Relaxed structures: Ga7NP3As3

In Ga7NP3As3, every As atom was replaced by Sb or Bi. Each began in the structure of Ga7NP3As3, and the atoms and the lattice relaxed within its symmetry.

Ga7NP3Sb3 (R3m), unstable to distortion according to a learned potential, relaxed in PBEsol:
{"group": "R3m", "cell": {"a": 3.953, "c": 69.058}, "sites": [["Ga", "3a", 0, 0, 0.0006], ["Ga", "3a", 0, 0, 0.1444], ["Ga", "3a", 0, 0, 0.2783], ["Ga", "3a", 0, 0, 0.433], ["Ga", "3a", 0, 0, 0.578], ["Ga", "3a", 0, 0, 0.712], ["Ga", "3a", 0, 0, 0.8561], ["N", "3a", 0, 0, 0.6058], ["P", "3a", 0, 0, 0.0346], ["P", "3a", 0, 0, 0.1785], ["P", "3a", 0, 0, 0.4669], ["Sb", "3a", 0, 0, 0.3175], ["Sb", "3a", 0, 0, 0.7503], ["Sb", "3a", 0, 0, 0.8941]]}

Ga7NP3Bi3 (R3m), unstable to distortion according to a learned potential, relaxed in PBEsol:
{"group": "R3m", "cell": {"a": 3.982, "c": 71.324}, "sites": [["Bi", "3a", 0, 0, 0.107], ["Bi", "3a", 0, 0, 0.2496], ["Bi", "3a", 0, 0, 0.6829], ["Ga", "3a", 0, 0, 0.1454], ["Ga", "3a", 0, 0, 0.2884], ["Ga", "3a", 0, 0, 0.4211], ["Ga", "3a", 0, 0, 0.5652], ["Ga", "3a", 0, 0, 0.7228], ["Ga", "3a", 0, 0, 0.8555], ["Ga", "3a", 0, 0, 0.998], ["N", "3a", 0, 0, 0.3945], ["P", "3a", 0, 0, 0.5325], ["P", "3a", 0, 0, 0.8222], ["P", "3a", 0, 0, 0.965]]}

Ga7NP3Sb3 (R3m), held on the lattice of Ga7NP3As3, relaxed in r2SCAN:
{"group": "R3m", "cell": {"a": 3.841, "c": 65.74}, "sites": [["Ga", "3a", 0, 0, 0.1442], ["Ga", "3a", 0, 0, 0.2885], ["Ga", "3a", 0, 0, 0.4219], ["Ga", "3a", 0, 0, 0.5672], ["Ga", "3a", 0, 0, 0.7214], ["Ga", "3a", 0, 0, 0.8559], ["Ga", "3a", 0, 0, 0.9997], ["N", "3a", 0, 0, 0.3932], ["P", "3a", 0, 0, 0.5329], ["P", "3a", 0, 0, 0.8212], ["P", "3a", 0, 0, 0.9654], ["Sb", "3a", 0, 0, 0.1058], ["Sb", "3a", 0, 0, 0.2501], ["Sb", "3a", 0, 0, 0.6827]]}

Ga7NP3Sb3 (R3m), held on the lattice of Ga7NP3As3, relaxed in PBEsol:
{"group": "R3m", "cell": {"a": 3.833, "c": 65.691}, "sites": [["Ga", "3a", 0, 0, 0.0004], ["Ga", "3a", 0, 0, 0.1442], ["Ga", "3a", 0, 0, 0.2781], ["Ga", "3a", 0, 0, 0.433], ["Ga", "3a", 0, 0, 0.5783], ["Ga", "3a", 0, 0, 0.7115], ["Ga", "3a", 0, 0, 0.8558], ["N", "3a", 0, 0, 0.607], ["P", "3a", 0, 0, 0.0347], ["P", "3a", 0, 0, 0.1788], ["P", "3a", 0, 0, 0.4672], ["Sb", "3a", 0, 0, 0.317], ["Sb", "3a", 0, 0, 0.7499], ["Sb", "3a", 0, 0, 0.8941]]}
